Relaxed structures: CdTe

Hydrostatic pressure was applied to CdTe. The atoms and the lattice relaxed at each pressure.

CdTe (P63mc), relaxed in rev-vdW-DF2 (CP2K):
{"group": "P6_3mc", "cell": {"a": 4.671, "c": 7.672}, "sites": [["Cd", "2b", "1/3", "2/3", 0.0005], ["Te", "2b", "1/3", "2/3", 0.3745]]}

CdTe (P63mc), at 1.5 GPa, relaxed in r2SCAN (VASP):
{"group": "P6_3mc", "cell": {"a": 4.578, "c": 7.517}, "sites": [["Cd", "2b", "1/3", "2/3", 0.0005], ["Te", "2b", "1/3", "2/3", 0.3745]]}

CdTe (P63mc), at 1.5 GPa, relaxed in LDA (GPAW):
{"group": "P6_3mc", "cell": {"a": 4.461, "c": 7.334}, "sites": [["Cd", "2b", "1/3", "2/3", 0.0007], ["Te", "2b", "1/3", "2/3", 0.3743]]}

CdTe (P63mc), at 1.5 GPa, relaxed in rev-vdW-DF2 (CP2K):
{"group": "P6_3mc", "cell": {"a": 4.611, "c": 7.584}, "sites": [["Cd", "2b", "1/3", "2/3", 0.0007], ["Te", "2b", "1/3", "2/3", 0.3743]]}

CdTe (P63mc), at 3 GPa, relaxed in r2SCAN (VASP):
{"group": "P6_3mc", "cell": {"a": 4.53, "c": 7.449}, "sites": [["Cd", "2b", "1/3", "2/3", 0.0007], ["Te", "2b", "1/3", "2/3", 0.3743]]}

CdTe (P63mc), at 3 GPa, relaxed in PBEsol (VASP):
{"group": "P6_3mc", "cell": {"a": 4.487, "c": 7.379}, "sites": [["Cd", "2b", "1/3", "2/3", 0.0007], ["Te", "2b", "1/3", "2/3", 0.3743]]}

CdTe (P63mc), at 3 GPa, relaxed in LDA (GPAW):
{"group": "P6_3mc", "cell": {"a": 4.421, "c": 7.277}, "sites": [["Cd", "2b", "1/3", "2/3", 0.0009], ["Te", "2b", "1/3", "2/3", 0.3741]]}

CdTe (P63mc), at 3 GPa, relaxed in rev-vdW-DF2 (CP2K):
{"group": "P6_3mc", "cell": {"a": 4.56, "c": 7.511}, "sites": [["Cd", "2b", "1/3", "2/3", 0.0009], ["Te", "2b", "1/3", "2/3", 0.3741]]}

CdTe (P63mc), at 4.5 GPa, relaxed in r2SCAN (VASP):
{"group": "P6_3mc", "cell": {"a": 4.488, "c": 7.392}, "sites": [["Cd", "2b", "1/3", "2/3", 0.001], ["Te", "2b", "1/3", "2/3", 0.374]]}

CdTe (P63mc), at 4.5 GPa, relaxed in PBEsol (VASP):
{"group": "P6_3mc", "cell": {"a": 4.446, "c": 7.324}, "sites": [["Cd", "2b", "1/3", "2/3", 0.001], ["Te", "2b", "1/3", "2/3", 0.374]]}

CdTe (P63mc), at 4.5 GPa, relaxed in LDA (GPAW):
{"group": "P6_3mc", "cell": {"a": 4.384, "c": 7.227}, "sites": [["Cd", "2b", "1/3", "2/3", 0.0011], ["Te", "2b", "1/3", "2/3", 0.3739]]}

CdTe (P63mc), at 4.5 GPa, relaxed in rev-vdW-DF2 (CP2K):
{"group": "P6_3mc", "cell": {"a": 4.515, "c": 7.45}, "sites": [["Cd", "2b", "1/3", "2/3", 0.0012], ["Te", "2b", "1/3", "2/3", 0.3738]]}

CdTe (P63mc), at 6 GPa, relaxed in r2SCAN (VASP):
{"group": "P6_3mc", "cell": {"a": 4.45, "c": 7.343}, "sites": [["Cd", "2b", "1/3", "2/3", 0.0013], ["Te", "2b", "1/3", "2/3", 0.3737]]}

CdTe (P63mc), at 6 GPa, relaxed in PBEsol (VASP):
{"group": "P6_3mc", "cell": {"a": 4.409, "c": 7.276}, "sites": [["Cd", "2b", "1/3", "2/3", 0.0013], ["Te", "2b", "1/3", "2/3", 0.3737]]}

CdTe (P63mc), at 6 GPa, relaxed in LDA (GPAW):
{"group": "P6_3mc", "cell": {"a": 4.35, "c": 7.184}, "sites": [["Cd", "2b", "1/3", "2/3", 0.0014], ["Te", "2b", "1/3", "2/3", 0.3736]]}

CdTe (P63mc), at 6 GPa, relaxed in rev-vdW-DF2 (CP2K):
{"group": "P6_3mc", "cell": {"a": 4.474, "c": 7.398}, "sites": [["Cd", "2b", "1/3", "2/3", 0.0015], ["Te", "2b", "1/3", "2/3", 0.3735]]}
